Trigonal V2CoNiSi8 from first principles

This crystal was derived from Ru2CoNiSi8 (R3m; itself made from CoSi2 by substitution) by replacing Ru by V.

Method
The geometry is from PBE (VASP, 500 eV cutoff) under symmetry constraints. Values from the machine-learned potential SevenNet-l3i5 follow a separate relaxation.

Computing times, on virtual CPUs of a shared server
Method | k-points | One run
PBE (VASP) | 9×9×9 | 2.7 min on 8 CPUs
SevenNet-l3i5 | n/a | under 1 s on 1 CPU
One run is the wall time to compute the 12-atom cell from scratch, at fixed geometry with those k-points, plus any analysis of its bands, orbitals and charges, which differs between methods.

The density of states is a broadened average over interpolated bands, and can be 20% or more from the value at the Fermi level itself. The properties listed below are for a state with no moment on Co or Ni.

Structure
The crystal is trigonal (R3m). Its primitive cell in extended XYZ format, in Å:
12
Lattice="1.8251 3.1611 0 -1.8251 3.1611 0 0 -2.1074 14.66" pbc="T T T"
Si 0 4.215 12.073
Si 0 0 13.497
Si 0 0 8.912
Si 0 2.107 10.217
Si 0 2.107 4.919
Si 0 4.215 6.07
Si 0 4.215 0.824
Si 0 0 2.125
Co 0 0 11.198
Ni 0 4.215 14.467
V 0 2.107 7.518
V 0 4.215 3.469

Properties
Property | PBE | SevenNet-l3i5
Formation energy (eV/atom) | −0.260 | −0.358
Volume per atom (Å³) | 14.10 | 13.78
Bulk modulus (GPa) | n/a | 169
Density of states within 0.4 eV of E_F (states/eV per atom) | 0.45 | n/a

It has no band gap in PBE, and the states at the Fermi level are mainly V d.

Stability
At 0 K, SevenNet-l3i5 finds it unstable, with imaginary vibration in a supercell of 48 atoms (down to 86i cm⁻¹).